Relaxed structures: PdTe

One point defect at a time was put into PdTe: Te vacancy; Te-on-Pd antisite (site 2 of 3); Pd interstitial. The perfect cell has 32 atoms. Its lattice was held, and the atoms relaxed.

A neutral Te vacancy in PdTe (P42/m), 32-atom cell, relaxed in PBEsol:
31
Lattice="-7.1442 7.1442 0 -7.1442 -7.1442 0 7.1442 0 7.4145" pbc="T T T"
Pd -3.411 -2.149 0.005
Pd -10.915 2.082 0.043
Pd -10.557 -2.065 0.051
Pd -3.634 2.216 0.111
Te -1.199 -2.37 1.387
Pd -0.035 -0.025 1.506
Te -5.784 2.289 1.469
Pd -7.089 0.003 1.627
Te -8.508 -2.25 1.734
Te -5.804 -4.931 1.779
Te -9.327 1.354 1.995
Te -4.955 5.833 2.027
Te -4.931 -1.459 2.068
Te -2.245 1.272 2.102
Pd -1.51 -3.793 3.578
Pd -5.579 3.861 3.63
Pd -5.769 -3.296 3.811
Pd 3.534 0.075 3.779
Pd -1.514 3.197 3.776
Pd -3.568 -0.156 3.857
Te -2.209 -5.58 5.422
Te 2.122 -1.376 5.46
Te -2.136 1.332 5.55
Te -5.136 -1.514 5.59
Te -1.538 5.07 5.576
Te -1.428 -2.233 5.692
Te -5.728 2.236 5.685
Pd -7.204 0.094 5.796
Pd -0.051 -0.085 6.097
Pd 0.366 3.712 6.887
Pd 0.036 -3.546 7.407

A neutral Te-on-Pd antisite (site 2 of 3) in PdTe (P42/m), 32-atom cell, relaxed in PBEsol:
{"group": "C2/m", "cell": {"a": 14.288, "b": 14.829, "c": 10.103, "beta": 135.0}, "sites": [["Pd", "2a", 0, 0, 0], ["Pd", "4h", 0, 0.244, 0.5], ["Pd", "4i", 0.1282, 0.5, 0.53], ["Pd", "4i", 0.1314, 0, 0.532], ["Pd", "8j", 0.1358, 0.2481, 0.2918], ["Pd", "8j", 0.2488, 0.1438, 0.0038], ["Te", "2b", 0, 0.5, 0], ["Te", "8j", 0.0023, 0.3608, 0.3105], ["Te", "8j", 0.0024, 0.1343, 0.3015], ["Te", "8j", 0.1975, 0.1132, 0.2], ["Te", "8j", 0.2194, 0.3727, 0.2181]]}

A neutral Pd interstitial in PdTe (P42/m), 32-atom cell, relaxed in PBEsol:
{"group": "P-1", "cell": {"a": 10.103, "b": 10.103, "c": 10.296, "alpha": 119.38, "beta": 119.38, "gamma": 90.0}, "sites": [["Pd", "1d", 0.5, 0, 0], ["Pd", "2i", 0.113, 0.6475, 0.0989], ["Pd", "2i", 0.1469, 0.8652, 0.9957], ["Pd", "2i", 0.1509, 0.6243, 0.4866], ["Pd", "2i", 0.1537, 0.154, 0.8143], ["Pd", "2i", 0.2589, 0.2642, 0.5124], ["Pd", "2i", 0.3325, 0.874, 0.4926], ["Pd", "2i", 0.3398, 0.6432, 0.0125], ["Pd", "2i", 0.3731, 0.3557, 0.2212], ["Te", "2i", 0.0752, 0.3974, 0.8032], ["Te", "2i", 0.1298, 0.9523, 0.2698], ["Te", "2i", 0.1454, 0.3371, 0.2707], ["Te", "2i", 0.1884, 0.881, 0.7683], ["Te", "2i", 0.3499, 0.5781, 0.7368], ["Te", "2i", 0.3581, 0.1689, 0.7347], ["Te", "2i", 0.4015, 0.6435, 0.2937], ["Te", "2i", 0.4198, 0.1023, 0.2243]]}
